Computed properties of In5As3Sb2 (Cm)

The starting structure is that of InAs (F-43m), with 2/5 of the As replaced by Sb in one ordered arrangement.

How was it computed?
We optimised the atoms and lattice with plane-wave PBE in VASP, keeping the symmetry. For comparison we relaxed it with the machine-learned potential SevenNet-l3i5.

Computing times, on virtual CPUs of a shared server
Method | k-points | One run
PBE (VASP) | 6×6×6 | 2.5 min on 6 CPUs
r2SCAN (VASP) | 6×6×6 | 4.2 min on 8 CPUs
SevenNet-l3i5 | n/a | under 1 s on 1 CPU
One run is the wall time to compute the 10-atom cell from scratch, at fixed geometry with those k-points, plus any analysis of its bands, orbitals and charges, which differs between methods.

Where are the atoms?
The crystal is monoclinic, Cm (No. 8), with a = 14.914 Å, b = 4.510 Å, c = 11.031 Å, β = 119.6°. Its sites are As 2a (0.6050, 0, 0.4109), 2a (0.1938, 0, 0.7879), 2a (0.3986, 0, 0.5998); In 2a (0.0129, 0, 0.2667), 2a (0.5957, 0, 0.6492), 2a (0.2016, 0, 0.0356), 2a (0.8006, 0, 0.4610), 2a (0.3897, 0, 0.8373); Sb 2a (0.9987, 0, 0.9984), 2a (0.8035, 0, 0.2033).

What does the calculation predict?
Property | PBE | SevenNet-l3i5
Formation energy (eV/atom) | −0.180 | −0.180
Bulk modulus (GPa) | n/a | 42

What is known of its stability?
At 0 K, PBE finds no imaginary vibration at the zone centre.